Relaxed structures: Ta3B4

In Ta3B4, one Ta atom in 15 (12-fold site) was replaced by Ti or Zr. All runs used one cell of 35 atoms, in which the atoms and the lattice relaxed.

Ta3B4 (Immm), relaxed in PBEsol (VASP):
{"group": "Immm", "cell": {"a": 3.126, "b": 3.272, "c": 13.982}, "sites": [["B", "4i", 0, 0, 0.4357], ["B", "4j", 0, 0.5, 0.1336], ["Ta", "2a", 0, 0, 0], ["Ta", "4j", 0, 0.5, 0.3147]]}

Ti substituting for Ta (12-fold site) in Ta3B4 (Immm), 1 in 15, relaxed in PBEsol (VASP):
{"group": "C2/m", "cell": {"a": 9.908, "b": 13.964, "c": 7.039, "beta": 133.04}, "sites": [["B", "4g", 0, 0.4357, 0], ["B", "4h", 0, 0.133, 0.5], ["B", "8j", 0.0989, 0.0638, 0.3968], ["B", "8j", 0.1001, 0.3667, 0.8997], ["B", "8j", 0.1986, 0.1324, 0.2979], ["B", "8j", 0.2022, 0.4362, 0.8016], ["Ta", "4h", 0, 0.3148, 0.5], ["Ta", "4i", 0.1004, 0.5, 0.4004], ["Ta", "4i", 0.1997, 0, 0.8003], ["Ta", "8j", 0.0998, 0.1851, 0.9002], ["Ta", "8j", 0.2004, 0.3147, 0.3004], ["Ti", "2a", 0, 0, 0]]}

Zr substituting for Ta (12-fold site) in Ta3B4 (Immm), 1 in 15, relaxed in PBEsol (VASP):
{"group": "C2/m", "cell": {"a": 9.948, "b": 14.003, "c": 7.07, "beta": 132.95}, "sites": [["B", "4g", 0, 0.4356, 0], ["B", "4h", 0, 0.1336, 0.5], ["B", "8j", 0.0994, 0.3664, 0.8993], ["B", "8j", 0.1009, 0.0645, 0.403], ["B", "8j", 0.1974, 0.4354, 0.7977], ["B", "8j", 0.2016, 0.1343, 0.3025], ["Ta", "4h", 0, 0.3141, 0.5], ["Ta", "4i", 0.1009, 0.5, 0.4003], ["Ta", "4i", 0.2008, 0, 0.8011], ["Ta", "8j", 0.1002, 0.1854, 0.8999], ["Ta", "8j", 0.1998, 0.3144, 0.2991], ["Zr", "2a", 0, 0, 0]]}
